Monoclinic In4Si3GeO14 from first principles

In4Si3GeO14 was derived from Y2Si2O7 (P21/m) by replacing 25% of the Si by Ge in an ordered pattern, then replacing Y by In.

Method
We optimised the atoms and lattice with plane-wave r2SCAN in our DFT code, keeping the symmetry. We then ran the hybrid HSE06 (our DFT code) on the result. For comparison we relaxed it with PBEsol (our DFT code).

Computing times, on virtual CPUs of a shared AMD EPYC server
Method | k-points | One run
r2SCAN (our DFT code) | 4×3×3 | 66 s on 1 CPU
PBEsol (our DFT code) | 4×3×3 | 48 s on 1 CPU
r2SCAN+rVV10 (our DFT code) | 4×3×3 | 76 s on 4 CPUs
HSE06 (our DFT code) | 2×2×2 | 49 s on 1 CPU
DD-r2SCANH (VASP) | 2×2×2 | not given
One run is the wall time to compute the 22-atom cell from scratch, at fixed geometry with those k-points, plus any analysis of its bands, orbitals and charges, which differs between methods. One run of DD-r2SCANH (VASP) leaves out the run for its permittivity.

Structure
The crystal is monoclinic, Pm (No. 6), with a = 4.982 Å, b = 7.705 Å, c = 7.302 Å, β = 109.8°. Its sites are O 1a (0.232, 0, 0.819), 1b (0.765, 1/2, 0.177), 1a (0.208, 0, 0.290), 1b (0.767, 1/2, 0.700), 1a (0.659, 0, 0.664), 1b (0.356, 1/2, 0.345), 2c (0.253, 0.326, 0.042), 2c (0.742, 0.175, 0.960), 2c (0.748, 0.194, 0.405), 2c (0.267, 0.322, 0.604); Ge 1a (0.574, 0, 0.409); Si 1b (0.424, 1/2, 0.583), 1a (0.574, 0, 0.863), 1b (0.426, 1/2, 0.139); In 2c (0.990, 0.246, 0.755), 2c (0.007, 0.258, 0.239).

Properties
Property | r2SCAN | HSE06 | PBEsol
Band gap (eV) | 2.81 | 3.91 | 2.07
Formation energy (eV/atom) | −2.255 | n/a | −2.072
Volume per atom (Å³) | 11.99 | n/a | 12.01
Mean static permittivity | 10.6 | n/a | 11.7

In r2SCAN the gap is indirect; the valence edge is mainly O p; the conduction edge is mainly In s and O s. The hybrid DD-r2SCANH in the program VASP disagrees on the band gap, giving 5.40 eV.

Stability
At 0 K, r2SCAN finds no imaginary vibration at the zone centre, though the machine-learned potential MACE-MPA-0 finds it unstable against strain.